Relaxed structures: Ta2GaC

A uniaxial stress strained Ta2GaC along [0001]. Positive strain is tensile. Indices refer to the conventional cell of the ordered crystal (P63/mmc). The atoms and the rest of the lattice relaxed, so that the only stress is the imposed one.

Ta2GaC (P63/mmc), relaxed in PBE (Quantum ESPRESSO):
{"group": "P6_3/mmc", "cell": {"a": 3.122, "c": 13.628}, "sites": [["C", "2a", 0, 0, 0], ["Ga", "2d", "1/3", "2/3", 0.75], ["Ta", "4f", "1/3", "2/3", 0.0904]]}

Ta2GaC (P63/mmc), -1% uniaxial strain along [0001], relaxed in PBE (Quantum ESPRESSO):
{"group": "P6_3/mmc", "cell": {"a": 3.133, "c": 13.491}, "sites": [["C", "2a", 0, 0, 0], ["Ga", "2d", "1/3", "2/3", 0.75], ["Ta", "4f", "1/3", "2/3", 0.0905]]}

Ta2GaC (P63/mmc), -0.5% uniaxial strain along [0001], relaxed in PBE (Quantum ESPRESSO):
{"group": "P6_3/mmc", "cell": {"a": 3.127, "c": 13.56}, "sites": [["C", "2a", 0, 0, 0], ["Ga", "2d", "1/3", "2/3", 0.75], ["Ta", "4f", "1/3", "2/3", 0.0904]]}

Ta2GaC (P63/mmc), +0.5% uniaxial strain along [0001], relaxed in PBE (Quantum ESPRESSO):
{"group": "P6_3/mmc", "cell": {"a": 3.117, "c": 13.696}, "sites": [["C", "2a", 0, 0, 0], ["Ga", "2d", "1/3", "2/3", 0.75], ["Ta", "4f", "1/3", "2/3", 0.0903]]}

Ta2GaC (P63/mmc), +1% uniaxial strain along [0001], relaxed in PBE (Quantum ESPRESSO):
{"group": "P6_3/mmc", "cell": {"a": 3.111, "c": 13.764}, "sites": [["C", "2a", 0, 0, 0], ["Ga", "2d", "1/3", "2/3", 0.75], ["Ta", "4f", "1/3", "2/3", 0.0903]]}

Ta2GaC (P63/mmc), +1% uniaxial strain along [0001], other dimensions held, relaxed in PBE (Quantum ESPRESSO):
{"group": "P6_3/mmc", "cell": {"a": 3.122, "c": 13.764}, "sites": [["C", "2a", 0, 0, 0], ["Ga", "2d", "1/3", "2/3", 0.75], ["Ta", "4f", "1/3", "2/3", 0.09]]}
